Relaxed structures: AlB2N3

In AlB2N3, every N atom was replaced by P, As or Sb. Each began in the structure of AlB2N3, and the atoms and the lattice relaxed within its symmetry.

AlB2N3 (Amm2), unstable to distortion according to a learned potential, relaxed in rVV10:
{"group": "Amm2", "cell": {"a": 6.598, "b": 2.678, "c": 14.421}, "sites": [["Al", "2a", 0, 0, 0.6822], ["Al", "2b", 0.5, 0, 0.0984], ["B", "2a", 0, 0, 0.0055], ["B", "2a", 0, 0, 0.3557], ["B", "2b", 0.5, 0, 0.4248], ["B", "2b", 0.5, 0, 0.7749], ["N", "2a", 0, 0, 0.1055], ["N", "2a", 0, 0, 0.4562], ["N", "2a", 0, 0, 0.807], ["N", "2b", 0.5, 0, 0.2248], ["N", "2b", 0.5, 0, 0.5236], ["N", "2b", 0.5, 0, 0.8747]]}

AlB2P3 (Amm2), unstable to distortion according to a learned potential, relaxed in rVV10:
{"group": "Amm2", "cell": {"a": 7.365, "b": 3.394, "c": 18.346}, "sites": [["Al", "2a", 0, 0, 0.6761], ["Al", "2b", 0.5, 0, 0.1065], ["B", "2a", 0, 0, 0.348], ["B", "2a", 0, 0, 0.9979], ["B", "2b", 0.5, 0, 0.4302], ["B", "2b", 0.5, 0, 0.7803], ["P", "2a", 0, 0, 0.0999], ["P", "2a", 0, 0, 0.4497], ["P", "2a", 0, 0, 0.8001], ["P", "2b", 0.5, 0, 0.2313], ["P", "2b", 0.5, 0, 0.5315], ["P", "2b", 0.5, 0, 0.8818]]}

AlB2As3 (Amm2), unstable to distortion according to a learned potential, relaxed in rVV10:
{"group": "Amm2", "cell": {"a": 7.513, "b": 3.574, "c": 19.228}, "sites": [["Al", "2a", 0, 0, 0.3248], ["Al", "2b", 0.5, 0, 0.8932], ["As", "2a", 0, 0, 0.2016], ["As", "2a", 0, 0, 0.5507], ["As", "2a", 0, 0, 0.8996], ["As", "2b", 0.5, 0, 0.1173], ["As", "2b", 0.5, 0, 0.4667], ["As", "2b", 0.5, 0, 0.7693], ["B", "2a", 0, 0, 0.0021], ["B", "2a", 0, 0, 0.6532], ["B", "2b", 0.5, 0, 0.2197], ["B", "2b", 0.5, 0, 0.5685]]}

AlB2Sb3 (Amm2), unstable to distortion according to a learned potential, relaxed in rVV10:
{"group": "Amm2", "cell": {"a": 7.72, "b": 3.926, "c": 21.08}, "sites": [["Al", "2a", 0, 0, 0.6714], ["Al", "2b", 0.5, 0, 0.1112], ["B", "2a", 0, 0, 0.3423], ["B", "2a", 0, 0, 0.9938], ["B", "2b", 0.5, 0, 0.4355], ["B", "2b", 0.5, 0, 0.7835], ["Sb", "2a", 0, 0, 0.0971], ["Sb", "2a", 0, 0, 0.4455], ["Sb", "2a", 0, 0, 0.7942], ["Sb", "2b", 0.5, 0, 0.2342], ["Sb", "2b", 0.5, 0, 0.538], ["Sb", "2b", 0.5, 0, 0.8866]]}
